Relaxed structures from a DFT study of interstitial Mg in HfZrO4 (Cmmm)

They can include metastable forms and reference structures, such as a clean host or a free molecule. Learned potentials proposed many of the starting structures, and made any amorphous part.

A periodic cell (Hf12MgO48Zr12, charge +2), relaxed in r2SCAN:
73
Lattice="6.855 -6.8707 0 -6.855 -6.8707 0 0 0 -9.7154" pbc="T T T"
O -1.346 -10.29 -9.677
Hf -3.381 -10.248 -9.694
Hf -0.064 -6.978 -9.692
Hf -6.815 -6.856 -9.679
O -2.1 -6.935 -9.677
Hf -3.485 -3.499 -9.679
O 4.803 -6.916 -9.611
O -1.395 -3.44 -9.614
O -0.004 -12.458 -8.064
Zr 0.033 -10.356 -8.076
O -3.495 -8.993 -8.088
O 3.348 -8.978 -8.124
O 0.049 -8.232 -8.087
Zr -3.48 -6.871 -8.075
Zr 3.339 -6.855 -8.103
O -0.003 -5.599 -8.114
O -3.444 -4.768 -8.064
O 3.411 -4.756 -8.115
Zr 0.066 -3.501 -8.104
O 0.058 -1.377 -8.125
O -1.338 -10.314 -6.478
O 1.364 -10.331 -6.477
Hf 3.464 -10.26 -6.477
O -4.812 -6.895 -6.477
O -2.109 -6.912 -6.477
Hf -0.04 -6.889 -6.477
O 2.042 -6.851 -6.477
O 4.71 -6.905 -6.477
O -1.304 -3.45 -6.478
O 1.364 -3.505 -6.478
Hf 3.447 -3.466 -6.477
Hf -0.059 -0.095 -6.477
O -0.004 -12.458 -4.891
Zr 0.032 -10.354 -4.879
O -3.496 -8.994 -4.867
O 0.049 -8.232 -4.866
Zr -3.48 -6.871 -4.879
Zr 3.339 -6.855 -4.851
O -3.444 -4.768 -4.891
Zr 0.065 -3.5 -4.852
O 3.348 -8.978 -4.829
O -0.002 -5.599 -4.84
O 3.412 -4.756 -4.839
O 0.058 -1.377 -4.83
O -1.346 -10.29 -3.277
Hf -3.382 -10.248 -3.26
Hf -0.064 -6.976 -3.262
Hf -6.815 -6.855 -3.276
O -2.1 -6.934 -3.277
O 4.803 -6.918 -3.343
Hf -3.486 -3.5 -3.275
O -1.395 -3.442 -3.341
O 1.324 -10.366 -3.21
O -4.77 -6.862 -3.209
O 2.086 -6.726 -3.056
O 1.322 -3.629 -3.059
O -0.076 -12.446 -1.619
Zr -0.057 -10.351 -1.619
O 3.524 -9.05 -1.62
O -3.421 -8.984 -1.62
O -0.025 -8.241 -1.619
Zr 3.746 -7.043 -1.619
Zr -3.389 -6.874 -1.619
O -0.167 -5.582 -1.619
Mg 1.706 -5.18 -1.618
O -3.373 -4.779 -1.619
O 3.579 -4.773 -1.62
Zr -0.336 -3.315 -1.62
O -0.118 -1.305 -1.619
O 2.088 -6.728 -0.182
O 1.323 -3.63 -0.18
O 1.324 -10.366 -0.029
O -4.771 -6.862 -0.03

A periodic cell (Hf12MgO48Zr12), relaxed in r2SCAN:
73
Lattice="6.855 -6.8707 0 -6.855 -6.8707 0 0 0 -9.7154" pbc="T T T"
Hf -6.818 -6.884 -9.702
O -2.087 -6.835 -9.702
Hf -0.036 -6.78 -9.699
Hf -3.388 -3.527 -9.705
O -1.344 -3.464 -9.699
Hf 3.389 -3.425 -9.701
O -1.392 -10.338 -9.6
O 4.825 -6.823 -9.59
O 0.108 -12.381 -8.125
Zr 0.1 -10.266 -8.121
O -3.417 -9.014 -8.085
O 3.424 -9.016 -8.131
O -0.005 -8.157 -8.132
Zr -3.464 -6.907 -8.09
Zr 3.317 -6.914 -8.126
O 0.034 -5.509 -8.095
O -3.469 -4.785 -8.091
O 3.308 -4.795 -8.127
Zr 0.04 -3.398 -8.094
O -0.012 -1.292 -8.083
Hf -0.061 -13.675 -6.492
O -1.297 -10.337 -6.502
O 1.383 -10.219 -6.481
O 2.036 -6.966 -6.472
O -4.8 -6.913 -6.495
O -2.1 -6.873 -6.483
Hf -0.03 -6.877 -6.495
O 4.718 -6.839 -6.481
Hf 3.472 -3.499 -6.486
Hf -3.404 -3.422 -6.49
O -1.335 -3.43 -6.49
O 1.37 -3.39 -6.484
Zr 0.067 -10.261 -4.863
O -3.417 -9.013 -4.892
Zr -3.48 -6.903 -4.888
Zr 3.336 -6.909 -4.856
O 0.043 -5.517 -4.893
O -3.474 -4.789 -4.889
Zr 0.03 -3.392 -4.89
O 0 -1.291 -4.894
O 0.096 -12.379 -4.849
O 3.434 -9.022 -4.844
O -0.021 -8.155 -4.848
O 3.332 -4.791 -4.85
O -1.396 -10.351 -3.359
O 4.826 -6.857 -3.385
Hf -6.822 -6.879 -3.273
O -2.092 -6.826 -3.28
Hf -0.047 -6.771 -3.28
Hf -3.39 -3.527 -3.281
O -1.343 -3.473 -3.278
Hf 3.382 -3.419 -3.275
O -4.76 -6.942 -3.222
O 1.329 -3.376 -3.229
O 1.341 -10.12 -3.077
O 2.081 -7.053 -3.078
O -0.085 -12.433 -1.627
Zr -0.321 -10.398 -1.625
O -3.359 -9.005 -1.63
O 3.594 -9.002 -1.636
Mg 1.714 -8.575 -1.65
O -0.17 -8.17 -1.635
Zr -3.385 -6.898 -1.63
Zr 3.766 -6.778 -1.628
O 0.011 -5.515 -1.628
O -3.443 -4.789 -1.63
O 3.512 -4.743 -1.635
Zr -0.044 -3.408 -1.631
O -0.072 -1.303 -1.629
O 1.343 -10.108 -0.197
O 2.086 -7.06 -0.212
O -4.757 -6.933 -0.035
O 1.331 -3.362 -0.037

A periodic cell (Hf12MgO48Zr12, atomic moments summing to 1.5 μB), relaxed in r2SCAN:
73
Lattice="6.855 -6.8707 0 -6.855 -6.8707 0 0 0 -9.7154" pbc="T T T"
Hf -6.821 -6.885 -9.703
O -2.089 -6.83 -9.698
Hf -0.043 -6.782 -9.699
Hf -3.383 -3.519 -9.698
O -1.339 -3.472 -9.694
Hf 3.394 -3.42 -9.705
O -1.41 -10.346 -9.592
O 4.841 -6.834 -9.58
O 0.094 -12.388 -8.127
Zr 0.084 -10.268 -8.128
O -3.438 -9.003 -8.085
O 3.43 -9.013 -8.124
O -0.014 -8.159 -8.128
Zr -3.471 -6.905 -8.088
Zr 3.32 -6.904 -8.134
O 0.043 -5.522 -8.096
O -3.471 -4.778 -8.097
O 3.32 -4.786 -8.126
Zr 0.054 -3.4 -8.09
O 0.012 -1.302 -8.083
O -1.302 -10.326 -6.496
O 1.393 -10.252 -6.505
O -4.804 -6.887 -6.495
O -2.103 -6.858 -6.485
Hf -0.033 -6.879 -6.491
O 2.029 -6.921 -6.468
O 4.726 -6.849 -6.484
Hf 6.789 -6.804 -6.494
Hf 3.487 -3.5 -6.484
Hf -3.4 -3.425 -6.489
O -1.328 -3.446 -6.495
O 1.372 -3.416 -6.481
O 0.1 -12.387 -4.852
O -3.442 -9.002 -4.894
O 3.443 -9.017 -4.85
O -0.012 -8.161 -4.853
Zr -3.484 -6.904 -4.89
Zr 3.344 -6.908 -4.853
O 0.038 -5.526 -4.883
O -3.473 -4.782 -4.883
O 3.332 -4.787 -4.851
Zr 0.037 -3.398 -4.889
O 0.005 -1.301 -4.893
Zr 0.097 -10.269 -4.847
O -1.417 -10.342 -3.395
O 4.833 -6.828 -3.384
Hf -6.825 -6.882 -3.275
O -2.093 -6.829 -3.284
Hf -0.051 -6.781 -3.282
Hf -3.389 -3.525 -3.28
O -1.342 -3.477 -3.279
Hf 3.389 -3.42 -3.276
O -4.763 -6.901 -3.223
O 1.327 -3.402 -3.23
O 1.356 -10.109 -3.067
O 2.069 -7.068 -3.086
O -0.068 -12.436 -1.63
Zr -0.336 -10.416 -1.64
O -3.384 -8.988 -1.633
O 3.59 -8.991 -1.632
Mg 1.713 -8.585 -1.64
O -0.165 -8.183 -1.633
Zr -3.389 -6.895 -1.631
Zr 3.762 -6.758 -1.618
O -0.008 -5.525 -1.633
O -3.424 -4.778 -1.629
O 3.491 -4.739 -1.633
Zr -0.042 -3.408 -1.631
O -0.048 -1.316 -1.631
O 1.354 -10.106 -0.182
O 2.068 -7.066 -0.203
O -4.759 -6.904 -0.034
O 1.331 -3.402 -0.041

A periodic cell (Hf12MgO48Zr12, charge -2), relaxed in r2SCAN:
73
Lattice="6.855 -6.8707 0 -6.855 -6.8707 0 0 0 -9.7154" pbc="T T T"
Hf -3.433 -10.292 -9.709
Hf -6.841 -6.862 -9.714
O -2.084 -6.835 -9.697
Hf -0.029 -6.773 -9.683
Hf -3.378 -3.506 -9.68
O -1.331 -3.438 -9.692
O -1.42 -10.353 -9.55
O 4.87 -6.81 -9.503
O 0.109 -12.375 -8.111
Zr 0.099 -10.265 -8.13
O -3.433 -8.996 -8.079
O 3.438 -8.999 -8.111
O -0.026 -8.153 -8.12
Zr -3.464 -6.902 -8.082
Zr 3.287 -6.885 -8.146
O 0.019 -5.501 -8.082
O -3.439 -4.766 -8.081
O 3.303 -4.777 -8.106
Zr 0.07 -3.381 -8.08
O 0.027 -1.287 -8.078
Hf -3.343 -10.356 -6.469
O -1.298 -10.318 -6.493
O 1.417 -10.236 -6.514
O -4.798 -6.885 -6.491
O -2.101 -6.862 -6.47
Hf -0.028 -6.875 -6.487
O 4.734 -6.834 -6.464
Hf 6.78 -6.795 -6.489
Hf -3.392 -3.406 -6.472
O -1.32 -3.42 -6.487
O 1.379 -3.396 -6.463
O 2.017 -6.919 -6.429
O -3.445 -8.995 -4.878
Zr -3.489 -6.903 -4.876
O 0.017 -5.513 -4.879
O -3.44 -4.78 -4.878
Zr 0.045 -3.378 -4.877
O 0.01 -1.284 -4.875
O 0.126 -12.374 -4.85
Zr 0.136 -10.263 -4.816
O 3.467 -9.003 -4.835
O -0.012 -8.151 -4.843
Zr 3.347 -6.889 -4.83
O 3.33 -4.778 -4.848
O -1.432 -10.345 -3.442
O 4.852 -6.796 -3.396
O -2.091 -6.833 -3.265
Hf -0.048 -6.767 -3.277
Hf -3.385 -3.518 -3.274
O -1.335 -3.455 -3.26
Hf -3.435 -10.295 -3.245
Hf -6.841 -6.856 -3.249
O -4.76 -6.869 -3.217
O 1.334 -3.41 -3.232
O 2.054 -7.073 -3.088
O 1.389 -10.08 -3.041
O -0.006 -12.388 -1.62
Zr -0.329 -10.374 -1.645
O -3.437 -8.968 -1.621
O 3.606 -8.975 -1.62
Mg 1.718 -8.575 -1.643
O -0.169 -8.175 -1.629
Zr -3.404 -6.883 -1.617
Zr 3.769 -6.779 -1.582
O -0.001 -5.52 -1.623
O -3.42 -4.76 -1.615
O 3.444 -4.763 -1.62
Zr -0.017 -3.397 -1.622
O 0.019 -1.314 -1.624
O 1.38 -10.076 -0.167
O 2.046 -7.072 -0.214
O -4.753 -6.875 -0.011
O 1.338 -3.411 -0.026

A periodic cell (Hf12MgO48Zr12, charge -1, atomic moments summing to 0.8 μB), relaxed in r2SCAN:
73
Lattice="6.855 -6.8707 0 -6.855 -6.8707 0 0 0 -9.7154" pbc="T T T"
Hf -6.827 -6.875 -9.708
O -2.086 -6.837 -9.705
Hf -0.033 -6.779 -9.697
Hf -3.387 -3.524 -9.698
O -1.341 -3.464 -9.699
Hf 3.4 -3.431 -9.707
O -1.414 -10.345 -9.582
O 4.85 -6.824 -9.563
O 0.107 -12.384 -8.123
Zr 0.091 -10.268 -8.133
O -3.433 -9.011 -8.087
O 3.431 -9.016 -8.128
O -0.021 -8.157 -8.131
Zr -3.463 -6.91 -8.088
Zr 3.304 -6.906 -8.144
O 0.027 -5.511 -8.093
O -3.46 -4.782 -8.092
O 3.302 -4.79 -8.123
Zr 0.054 -3.395 -8.09
O 0.008 -1.294 -8.085
O -1.304 -10.333 -6.501
O 1.398 -10.23 -6.505
O -4.802 -6.903 -6.501
O -2.102 -6.871 -6.479
Hf -0.03 -6.88 -6.494
O 2.023 -6.946 -6.457
O 4.726 -6.842 -6.478
Hf 6.785 -6.806 -6.496
Hf 3.489 -3.498 -6.483
Hf -3.402 -3.422 -6.488
O -1.332 -3.431 -6.495
O 1.371 -3.4 -6.478
O 0.116 -12.382 -4.855
O -3.437 -9.009 -4.891
O -0.019 -8.158 -4.851
Zr -3.49 -6.908 -4.889
O 0.029 -5.52 -4.889
O -3.466 -4.79 -4.887
O 3.323 -4.79 -4.855
Zr 0.032 -3.391 -4.889
O 0.004 -1.292 -4.891
Zr 0.101 -10.266 -4.842
O 3.448 -9.021 -4.846
Zr 3.34 -6.907 -4.848
O -1.423 -10.353 -3.402
O 4.838 -6.833 -3.395
Hf -6.833 -6.87 -3.27
O -2.093 -6.832 -3.28
Hf -0.047 -6.775 -3.284
Hf -3.394 -3.529 -3.282
O -1.344 -3.47 -3.274
Hf 3.392 -3.431 -3.272
O -4.763 -6.915 -3.22
O 1.327 -3.394 -3.233
O 1.362 -10.102 -3.063
O 2.064 -7.074 -3.088
O -0.058 -12.422 -1.628
Zr -0.334 -10.395 -1.639
O -3.387 -8.997 -1.632
O 3.592 -8.996 -1.633
Mg 1.712 -8.583 -1.645
O -0.17 -8.179 -1.636
Zr -3.391 -6.9 -1.63
Zr 3.764 -6.78 -1.613
O 0.002 -5.521 -1.632
O -3.434 -4.784 -1.629
O 3.484 -4.751 -1.634
Zr -0.039 -3.405 -1.631
O -0.04 -1.309 -1.631
O 1.36 -10.098 -0.185
O 2.061 -7.075 -0.218
O -4.756 -6.912 -0.03
O 1.332 -3.39 -0.04

A periodic cell (Hf12MgO48Zr12, charge +1, atomic moments summing to 0.7 μB), relaxed in r2SCAN:
73
Lattice="6.855 -6.8707 0 -6.855 -6.8707 0 0 0 -9.7154" pbc="T T T"
Hf 3.375 -10.353 -9.685
O -1.348 -10.296 -9.681
Hf -3.388 -10.24 -9.691
Hf -0.056 -6.985 -9.69
Hf -6.819 -6.872 -9.685
O -2.098 -6.931 -9.682
O 4.809 -6.925 -9.603
O -1.4 -3.441 -9.598
O -0.012 -12.466 -8.069
Zr 0.035 -10.362 -8.078
O -3.486 -8.985 -8.081
O 3.332 -8.973 -8.12
O 0.038 -8.243 -8.083
Zr -3.477 -6.863 -8.077
Zr 3.334 -6.851 -8.106
O -0.008 -5.605 -8.119
O -3.44 -4.759 -8.07
O 3.418 -4.751 -8.117
Zr 0.079 -3.502 -8.107
O 0.075 -1.381 -8.119
O 1.364 -10.351 -6.475
O -1.337 -10.326 -6.479
Hf 3.469 -10.263 -6.477
O -4.811 -6.875 -6.48
O -2.11 -6.901 -6.476
Hf -0.041 -6.888 -6.479
O 4.71 -6.914 -6.471
O 2.034 -6.83 -6.476
O 1.373 -3.525 -6.478
Hf 3.448 -3.467 -6.475
O -1.303 -3.441 -6.483
Hf -0.062 -0.092 -6.478
O -0.007 -12.466 -4.885
Zr 0.029 -10.363 -4.878
O -3.485 -8.983 -4.871
O 0.039 -8.241 -4.873
Zr -3.482 -6.865 -4.876
O -3.436 -4.76 -4.885
O 3.334 -8.975 -4.835
Zr 3.329 -6.853 -4.847
O -0.01 -5.605 -4.837
O 3.416 -4.75 -4.836
Zr 0.073 -3.504 -4.848
O 0.076 -1.383 -4.834
O 4.808 -6.913 -3.357
O -1.401 -3.43 -3.351
Hf 3.372 -10.355 -3.27
O -1.349 -10.295 -3.272
Hf -3.391 -10.242 -3.265
Hf -0.059 -6.986 -3.263
Hf -6.822 -6.873 -3.269
O -2.099 -6.93 -3.273
O 1.322 -10.375 -3.212
O -4.77 -6.847 -3.209
O 2.078 -6.716 -3.061
O 1.327 -3.638 -3.059
O -0.077 -12.457 -1.619
Zr -0.056 -10.357 -1.62
O -3.433 -8.979 -1.62
O 3.516 -9.035 -1.622
O -0.014 -8.248 -1.619
Zr 3.748 -7.013 -1.622
Zr -3.391 -6.869 -1.619
O -0.172 -5.59 -1.619
Mg 1.704 -5.179 -1.618
O -3.371 -4.77 -1.62
O 3.58 -4.765 -1.62
Zr -0.34 -3.343 -1.617
O -0.109 -1.32 -1.617
O 2.08 -6.717 -0.18
O 1.331 -3.639 -0.177
O 1.323 -10.38 -0.029
O -4.769 -6.852 -0.027

A periodic cell (Hf12MgO48Zr12, charge +2), relaxed in r2SCAN:
73
Lattice="6.855 -6.8707 0 -6.855 -6.8707 0 0 0 -9.7154" pbc="T T T"
O -1.358 -10.344 -9.714
O 2.107 -6.859 -9.692
O -2.056 -6.811 -9.712
Hf 0.036 -6.826 -9.7
Hf 3.403 -3.46 -9.7
O 1.333 -3.423 -9.693
O 0.052 -12.382 -8.105
Zr 0.019 -10.272 -8.106
O -3.411 -8.988 -8.106
O 3.437 -9.025 -8.109
O -0.004 -8.167 -8.105
Zr -3.433 -6.883 -8.104
Zr 3.514 -6.907 -8.107
O 0.019 -5.509 -8.107
O -3.467 -4.775 -8.106
O 3.422 -4.775 -8.107
Zr -0.074 -3.378 -8.105
O 0.004 -1.259 -8.106
Hf 0.054 -13.663 -6.474
O -1.36 -10.347 -6.501
O 1.321 -10.298 -6.463
O -4.734 -6.854 -6.461
O 2.107 -6.862 -6.517
O -2.055 -6.81 -6.501
Hf 0.039 -6.819 -6.512
O 4.811 -6.785 -6.459
Hf -3.464 -3.487 -6.482
O -1.376 -3.5 -6.46
Hf 3.404 -3.464 -6.513
O 1.334 -3.424 -6.518
O 3.466 -8.939 -4.963
O -0.021 -1.347 -4.959
Zr -0.089 -10.221 -4.892
O -3.386 -8.987 -4.895
O -0.03 -8.165 -4.897
Zr -3.32 -6.93 -4.891
Zr 3.4 -6.816 -4.902
Zr 0.04 -3.468 -4.903
O 0.038 -5.544 -4.845
O 3.402 -4.74 -4.846
O 0.175 -12.418 -4.692
O -3.597 -4.733 -4.68
O 1.339 -10.131 -3.255
O -4.755 -7.025 -3.251
O 2.094 -6.918 -3.251
Mg -5.127 -5.141 -3.27
Hf -3.447 -10.273 -3.247
O -1.369 -10.287 -3.249
Hf 3.567 -9.996 -3.249
O 4.74 -6.967 -3.245
O -2.047 -6.869 -3.244
Hf 0.032 -6.884 -3.248
O 1.346 -3.373 -3.249
O -1.3 -3.321 -3.247
Hf -0.124 -0.284 -3.244
O 0.18 -12.42 -1.815
O -3.588 -4.734 -1.81
Zr -0.083 -10.23 -1.606
O -3.394 -8.985 -1.599
O -0.023 -8.169 -1.601
Zr -3.331 -6.928 -1.602
Zr 3.398 -6.814 -1.597
O 0.042 -5.546 -1.649
O 3.403 -4.74 -1.649
Zr 0.041 -3.472 -1.596
O 3.46 -8.936 -1.53
O -0.02 -1.349 -1.534
Hf 0.05 -13.666 -0.016
O 1.322 -10.308 -0.033
O -4.736 -6.851 -0.03
O 4.815 -6.785 -0.038
Hf -3.464 -3.493 -0.022
O -1.373 -3.504 -0.036

A periodic cell (Hf24MgO96Zr24, charge +2), relaxed in r2SCAN:
145
Lattice="-13.71 0 0 -6.855 -6.8707 9.7154 -6.855 6.8707 9.7154" pbc="T T T"
Hf -13.662 0.003 0.014
O -2.046 -0.022 0.09
Zr -10.314 0.005 1.641
Zr -3.503 0.034 1.617
O -15.816 -0.003 3.2
Hf -13.731 -0.033 3.233
O -11.641 0.001 3.249
O -8.944 -0.01 3.235
O -4.788 0.02 3.243
Hf -6.867 0.003 3.258
O -13.723 1.314 4.841
O -10.269 2.121 4.84
O -10.33 -2.102 4.854
O -3.459 -2.103 4.86
O -13.671 -1.344 4.883
O -6.843 -1.327 4.857
Zr -17.133 0.006 4.854
Zr -10.292 0.019 4.859
O -6.857 1.318 4.861
O -17.135 2.118 4.862
Zr -13.7 3.416 4.86
Zr -6.859 3.43 4.854
O -15.091 -3.413 6.387
Hf -10.226 -3.365 6.448
O -8.195 -3.413 6.45
Hf -17.185 -3.438 6.463
O -5.521 -3.446 6.5
O -15.788 0.007 6.464
Hf -13.707 0.036 6.454
O -11.63 0.015 6.486
O -8.936 -0.009 6.467
Hf -6.848 -0.006 6.483
O -4.766 -0.006 6.483
Hf -17.144 3.442 6.483
O -15.055 3.445 6.467
O -12.361 3.421 6.486
Hf -10.284 3.399 6.454
O -8.204 3.429 6.464
O -5.516 3.442 6.484
O -12.372 -3.617 6.657
O -13.858 -5.552 8.097
O -6.903 -5.554 8.096
Mg -11.996 -5.154 8.097
O -17.09 -4.752 8.096
O -10.134 -4.754 8.096
Zr -6.888 -3.436 8.096
Zr -14.029 -3.276 8.096
O -17.063 -2.122 8.096
O -10.27 -2.1 8.096
O -13.74 -1.292 8.096
O -6.864 -1.331 8.096
Zr -17.124 0.007 8.096
Zr -10.265 0.018 8.096
O -13.714 1.325 8.096
O -6.864 1.319 8.096
O -17.128 2.117 8.096
O -10.278 2.11 8.096
Zr -13.727 3.417 8.096
Zr -6.868 3.428 8.096
O -10.252 4.727 8.096
O -17.128 4.767 8.096
O -13.722 5.536 8.096
O -6.929 5.557 8.096
O -11.62 -6.689 9.536
O -12.371 -3.618 9.536
O -19.231 -3.446 9.693
Hf -17.184 -3.438 9.73
Hf -10.225 -3.364 9.744
O -8.194 -3.413 9.743
Hf -20.557 -0.006 9.71
O -18.476 -0.007 9.709
O -15.789 0.007 9.728
Hf -13.708 0.036 9.738
O -11.63 0.015 9.707
O -8.937 -0.009 9.726
O -19.226 3.442 9.709
Hf -17.144 3.442 9.71
O -15.055 3.445 9.726
O -12.362 3.421 9.707
Hf -10.285 3.399 9.738
O -8.204 3.428 9.728
O -15.797 6.848 9.743
Hf -13.767 6.799 9.744
O -15.091 -3.412 9.805
O -20.541 -5.556 11.345
O -13.695 -5.57 11.322
O -17.16 -4.75 11.345
O -10.298 -4.736 11.323
Zr -13.634 -3.47 11.332
O -17.169 -2.103 11.333
O -10.329 -2.102 11.339
O -20.553 -1.327 11.335
O -13.671 -1.343 11.309
Zr -17.133 0.006 11.338
Zr -10.292 0.019 11.333
O -20.567 1.318 11.331
O -17.135 2.118 11.331
Zr -20.569 3.429 11.338
Zr -13.7 3.416 11.334
O -17.149 4.762 11.336
O -10.322 4.779 11.309
O -20.533 5.538 11.333
O -13.662 5.537 11.339
Zr -20.533 -3.44 11.357
O -13.723 1.314 11.352
O -10.269 2.121 11.352
Hf -17.116 -3.402 12.948
O -15.031 -3.432 12.915
Hf -20.578 0.003 12.934
O -11.641 0.001 12.943
O -19.205 3.415 12.95
Hf -17.125 3.432 12.934
O -12.351 3.434 12.944
O -12.349 -3.455 12.958
O -21.902 -3.426 12.95
O -19.206 -3.436 12.965
Hf -10.269 -3.438 12.974
O -22.655 -0.009 12.958
O -18.498 0.02 12.95
O -15.816 -0.003 12.993
Hf -13.731 -0.034 12.96
O -21.886 3.439 12.993
O -15.048 3.445 12.957
Hf -10.261 3.469 12.96
O -17.177 -2.092 14.598
O -10.294 -2.108 14.573
O -20.518 -1.334 14.569
O -13.678 -1.333 14.575
Zr -17.213 0.034 14.576
Zr -10.314 0.005 14.552
O -20.549 1.301 14.586
O -13.686 1.315 14.564
O -17.153 2.134 14.586
O -10.306 2.121 14.563
Zr -20.489 3.401 14.576
Zr -13.679 3.431 14.551
O -15.756 -0.024 16.103
Hf -20.622 -0.071 16.164
O -22.652 -0.022 16.165
Hf -13.663 0.002 16.178
O -11.616 0.011 16.216
O -18.475 0.183 16.372
Zr -16.817 -0.16 17.812
Zr -23.958 0 17.812
O -25.326 0.011 19.408

A periodic cell (Hf12MgO48Zr12, charge +2), relaxed in r2SCAN:
73
Lattice="6.855 -6.8707 0 -6.855 -6.8707 0 0 0 -9.7154" pbc="T T T"
Hf 0.014 -13.709 -9.71
O 4.78 -6.862 -9.692
Hf -3.446 -3.454 -9.71
O -1.356 -3.427 -9.692
O -0.029 -12.411 -8.086
Zr -0.061 -10.301 -8.108
O -3.385 -8.964 -8.088
O 3.439 -8.961 -8.13
O -0.045 -8.196 -8.088
Zr -3.372 -6.858 -8.109
Zr 3.387 -6.835 -8.108
O -0.021 -5.571 -8.098
O -3.402 -4.751 -8.087
O 3.445 -4.721 -8.097
Zr 0.036 -3.455 -8.11
O -0.013 -1.329 -8.128
O 1.39 -10.276 -6.569
O -4.819 -6.887 -6.565
Hf -3.398 -10.275 -6.471
Hf 3.482 -10.228 -6.526
Hf -0.033 -6.882 -6.474
O 2.053 -6.906 -6.483
O 4.749 -6.882 -6.483
O -1.323 -3.411 -6.482
O 1.373 -3.384 -6.484
Hf -0.057 -0.059 -6.524
O -1.301 -10.26 -6.382
O -2.133 -6.9 -6.381
O 0.092 -12.452 -4.892
Zr 0.25 -10.439 -4.913
Zr 3.412 -6.895 -4.884
Zr -3.675 -6.72 -4.909
O 0.032 -5.512 -4.916
O 3.391 -4.78 -4.917
O -3.523 -4.707 -4.892
Zr 0.015 -3.398 -4.883
O -3.424 -8.984 -4.769
O 3.411 -8.978 -4.847
O -0.009 -8.182 -4.764
O 0.015 -1.314 -4.847
Mg -1.717 -8.583 -3.958
O -1.345 -10.354 -3.321
O -2.086 -6.81 -3.321
O 4.769 -6.843 -3.263
O -1.344 -3.447 -3.263
O 1.377 -10.317 -3.2
Hf 6.821 -6.855 -3.224
O -4.807 -6.842 -3.2
O 2.121 -6.758 -3.213
Hf 0.128 -6.609 -3.197
Hf 3.297 -3.686 -3.197
O 1.304 -3.532 -3.213
Hf -3.396 -3.435 -3.222
O -3.364 -9.017 -1.745
O -0.068 -8.146 -1.743
O -0.027 -12.394 -1.622
Zr -0.003 -10.285 -1.625
O 3.449 -8.995 -1.626
Zr -3.427 -6.879 -1.625
Zr 3.494 -6.92 -1.589
O -3.402 -4.768 -1.623
Zr -0.07 -3.376 -1.588
O -0.024 -1.297 -1.626
O -0.01 -5.497 -1.536
O 3.434 -4.797 -1.533
O -1.352 -10.263 -0.023
O 1.323 -10.281 -0.007
Hf -3.431 -10.247 0.001
O -4.755 -6.882 -0.008
O -2.079 -6.9 -0.023
Hf -0.002 -6.915 -0.001
O 2.074 -6.908 -0.023
O 1.35 -3.384 -0.023

A periodic cell (Hf12MgO48Zr12, charge +2), relaxed in HSE06:
73
Lattice="6.855 -6.8707 0 -6.855 -6.8707 0 0 0 -9.7154" pbc="T T T"
O -1.332 -10.292 -9.681
Hf -3.377 -10.244 -9.689
Hf -0.071 -6.983 -9.691
Hf -6.816 -6.858 -9.679
O -2.115 -6.933 -9.681
Hf -3.487 -3.497 -9.678
O 4.788 -6.916 -9.628
O -1.38 -3.439 -9.628
O -0.003 -12.453 -8.067
Zr 0.03 -10.357 -8.072
O -3.497 -8.985 -8.087
O 3.346 -8.968 -8.125
O 0.051 -8.24 -8.089
Zr -3.478 -6.87 -8.072
Zr 3.351 -6.851 -8.103
O -0.003 -5.595 -8.115
O -3.443 -4.773 -8.067
O 3.411 -4.761 -8.114
Zr 0.06 -3.504 -8.102
O 0.062 -1.387 -8.125
O -1.327 -10.314 -6.477
O 1.353 -10.332 -6.477
Hf 3.466 -10.26 -6.477
O -4.799 -6.893 -6.477
O -2.12 -6.912 -6.477
Hf -0.04 -6.891 -6.477
O 4.7 -6.907 -6.477
O 2.06 -6.849 -6.477
O 1.349 -3.506 -6.477
Hf 3.448 -3.465 -6.477
O -1.292 -3.449 -6.477
Hf -0.059 -0.094 -6.477
O -0.003 -12.453 -4.887
Zr 0.03 -10.356 -4.882
O -3.497 -8.985 -4.867
O 0.051 -8.24 -4.865
Zr -3.478 -6.87 -4.882
Zr 3.35 -6.85 -4.851
O -3.443 -4.774 -4.887
Zr 0.059 -3.504 -4.852
O 3.345 -8.968 -4.829
O -0.003 -5.595 -4.839
O 3.412 -4.761 -4.84
O 0.062 -1.387 -4.83
O -1.332 -10.292 -3.274
Hf -3.377 -10.244 -3.265
Hf -0.071 -6.981 -3.263
Hf -6.816 -6.857 -3.276
O -2.115 -6.933 -3.273
O 4.788 -6.918 -3.326
Hf -3.487 -3.498 -3.276
O -1.38 -3.44 -3.326
O 1.313 -10.366 -3.213
O -4.761 -6.862 -3.213
O 2.093 -6.72 -3.061
O 1.315 -3.633 -3.062
O -0.079 -12.443 -1.62
Zr -0.051 -10.354 -1.62
O -3.42 -8.978 -1.619
O 3.528 -9.038 -1.62
O -0.028 -8.25 -1.62
Zr 3.73 -7.039 -1.619
Zr -3.397 -6.872 -1.619
O -0.161 -5.579 -1.619
Mg 1.704 -5.179 -1.618
O -3.37 -4.783 -1.619
O 3.567 -4.774 -1.619
Zr -0.319 -3.317 -1.621
O -0.122 -1.317 -1.619
O 2.092 -6.721 -0.177
O 1.315 -3.635 -0.177
O 1.313 -10.365 -0.026
O -4.761 -6.862 -0.026
